Crystal record: SrRu2BGe2 (P4/mmm)

The starting structure is a calculated one, made by putting other elements into a structure from the Materials Project or the Crystallography Open Database and relaxing it with the learned potential PET-OMat.

Method
The geometry is from PBEsol (420 eV cutoff) under symmetry constraints. Values from the machine-learned potential PET-OMAD-S follow a separate relaxation.

Computing times, on virtual CPUs of a shared Intel Xeon server
Method | k-points | One run
PBEsol | 9×9×7 | 46 s on 1 CPU
r2SCAN | 9×9×7 | 81 s on 1 CPU
HSE06 | 7×7×6 | 92 s on 4 CPUs
HISS | 7×7×6 | 91 s on 4 CPUs
PET-OMAD-S | n/a | under 1 s on 1 CPU
PBEsol+DMFT (w2dynamics) | 10×10×8 | not given
One run is the wall time to compute the 6-atom cell from scratch, at fixed geometry with those k-points, plus any analysis of its bands, orbitals and charges, which differs between methods. DMFT's k-points and times are for primitive cells, which can have fewer atoms, and one run covers its bands and all the iterations of its loop.

The plasma energy is the unscreened one, from the bands' slopes on the Fermi surface, which was sampled on a fine grid of its own, and not on the k-mesh. It is not the plasmon's energy, which is shifted by transitions between bands. Among metals that have been measured, Drude fits to optical data mostly come within 10% of such values for simple and noble metals. They are up to about 40% lower for transition metals and their compounds, and lower still for strongly correlated ones. The mean over directions is a root mean square. The resistivity is only the part that phonons cause in a perfect, ordered crystal, by the Boltzmann equation with harmonic phonons and no thermal expansion. In tests, half of 74 compounds measured 1.1 to 2 times r2SCAN's value, or 1.2 to 2.1 times PBEsol's, in part from their defects. A quarter measured more, carbides often several times as much, and a few about a third less than was computed. The mean over directions is the inverse of the mean conductivity, and is near a polycrystal's value.

Structure
Tetragonal, P4/mmm (No. 123), with a = 4.155 Å, c = 5.625 Å
B 1b (0, 0, 1/2)
Ge 2h (1/2, 1/2, 0.232)
Sr 1a (0, 0, 0)
Ru 2e (0, 1/2, 1/2)

Stability
At 0 K, PBEsol finds no imaginary vibration in a supercell of 108 atoms, though r2SCAN in a DFT program finds an imaginary vibration in a supercell of 648 atoms, which may only come from too few k-points.

Properties
Formation energy (eV/atom): PBEsol gives −0.461, PET-OMAD-S gives −0.483
Volume per atom (Å³): PBEsol gives 16.18, PET-OMAD-S gives 16.16
Resistivity from phonons at 300 K (mean over directions), in μΩ cm: PBEsol gives 38.6
Drude plasma energy (mean over directions), in eV: PBEsol gives 3.72

It has no band gap in PBEsol. It has none in HSE06 or HISS either. Dynamical mean-field theory (PBEsol+DMFT in w2dynamics; U = 4.7 eV and J = 0.62 eV on Ru d) describes the paramagnet at 600 K. Such results depend on U and J. The paramagnet is a Fermi liquid. It has a mass enhancement of 1.1 and no large unscreened d moment.